Computed properties of Ir2Rh2Cu (Cm)

This crystal was modelled from Ir4Cu (I4/m) by replacing 50% of the Ir by Rh in an ordered pattern.

Structure relaxed by r2SCAN in a DFT program. Relaxed separately: the hybrid HSE06, PBEsol and the machine-learned potential PET-OMat-S.

Computing times, on virtual CPUs of a shared AMD EPYC server
Method | k-points | One run
r2SCAN | 11×11×11 | 3.3 min on 1 CPU
PBEsol | 11×11×11 | 2.3 min on 1 CPU
r2SCAN+D3(BJ) | 11×11×11 | 2.3 min on 1 CPU
HSE06 | 9×9×9 | 72 s on 6 CPUs
PET-OMat-S | n/a | under 1 s on 1 CPU
One run is the wall time to compute the 5-atom cell from scratch, at fixed geometry with those k-points, plus any analysis of its bands, orbitals and charges, which differs between methods.

HSE06 tends to make a metal's bands too wide and its moments too large, so a GGA is often nearer to measurement. The density of states is a broadened average over interpolated bands, and can be 20% or more from the value at the Fermi level itself.

Property | r2SCAN | HSE06 | PBEsol | PET-OMat-S
Volume per atom (Å³) | 13.54 | 13.38 | 13.36 | 13.83
Bulk modulus (GPa) | n/a | 296 | 303 | 250
Density of states within 0.4 eV of E_F (states/eV per atom) | 1.01 | 0.72 | 1.05 | n/a
Shear modulus (GPa) | n/a | 156 | 154 | 123
Debye temperature from elasticity (K) | n/a | 433 | 431 | 388

It has no band gap in r2SCAN, and the states at the Fermi level are mainly Ir d and Rh d. It has none in HSE06 either.

At 0 K, r2SCAN finds no imaginary vibration at the zone centre.

data_Ir2Rh2Cu
_symmetry_space_group_name_H-M 'Cm'
_symmetry_Int_Tables_number 8
_cell_length_a 8.452
_cell_length_b 3.785
_cell_length_c 5.98
_cell_angle_alpha 90
_cell_angle_beta 134.95
_cell_angle_gamma 90
loop_
_atom_site_label
_atom_site_fract_x
_atom_site_fract_y
_atom_site_fract_z
Cu1 0.9991 0 0.9988
Rh1 0.1995 0 0.8034
Ir1 0.8028 0 0.2022
Ir2 0.6013 0 0.3999
Rh2 0.3973 0 0.5957